Relaxed structures: InPb

Films of InPb with (010) faces were cut to different thicknesses. Each has the bulk's composition, and bare surfaces. Indices refer to the conventional cell of the ordered crystal (C2/m). On the cubic axes of the simpler crystal in which In and Pb aren't told apart, (010) is of the type {110}. The in-plane lattice was held at the bulk's, and all atoms relaxed.

InPb (C2/m), relaxed in PBEsol (VASP):
{"group": "C2/m", "cell": {"a": 5.93, "b": 3.441, "c": 5.82, "beta": 109.03}, "sites": [["In", "2d", 0, 0.5, 0.5], ["Pb", "2a", 0, 0, 0]]}

The (010) surface of InPb (C2/m), 3.4 Å film, relaxed in PBEsol (VASP):
4
Lattice="5.8211 0.0006 0 -1.9371 5.6031 0 0 0 14.7162" pbc="T T F"
Pb 3.882 1.401 6.658
In 0.002 4.202 6.838
In 0.971 1.401 7.878
Pb 2.913 4.203 8.058

The (010) surface of InPb (C2/m), 6.9 Å film, relaxed in PBEsol (VASP):
8
Lattice="5.8211 0.0006 0 -1.9371 5.6031 0 0 0 18.1485" pbc="T T F"
Pb 3.882 1.401 6.721
In 0.002 4.202 6.729
In 0.971 1.401 8.131
Pb 2.913 4.203 8.2
Pb 3.882 1.401 9.948
In 0.002 4.202 10.018
In 0.971 1.401 11.42
Pb 2.913 4.203 11.428

The (010) surface of InPb (C2/m), 10.3 Å film, relaxed in PBEsol (VASP):
12
Lattice="5.8211 0.0006 0 -1.9371 5.6031 0 0 0 21.5809" pbc="T T F"
Pb 3.882 1.401 6.608
In 0.002 4.202 6.801
In 0.971 1.401 8.127
Pb 2.913 4.203 8.159
Pb 3.882 1.401 9.918
In 0.002 4.202 10.046
In 0.971 1.401 11.535
Pb 2.913 4.203 11.663
Pb 3.882 1.401 13.422
In 0.002 4.202 13.454
In 0.971 1.401 14.78
Pb 2.913 4.203 14.973

The (010) surface of InPb (C2/m), 13.7 Å film, relaxed in PBEsol (VASP):
16
Lattice="5.8211 0.0006 0 -1.9371 5.6031 0 0 0 25.0132" pbc="T T F"
Pb 3.882 1.401 6.725
In 0.002 4.202 6.836
In 0.971 1.401 8.17
Pb 2.913 4.203 8.238
Pb 3.882 1.401 9.947
In 0.002 4.202 10.079
In 0.971 1.401 11.592
Pb 2.913 4.203 11.592
Pb 3.882 1.401 13.421
In 0.002 4.202 13.421
In 0.971 1.401 14.935
Pb 2.913 4.203 15.066
Pb 3.882 1.401 16.775
In 0.002 4.202 16.843
In 0.971 1.401 18.177
Pb 2.913 4.203 18.289
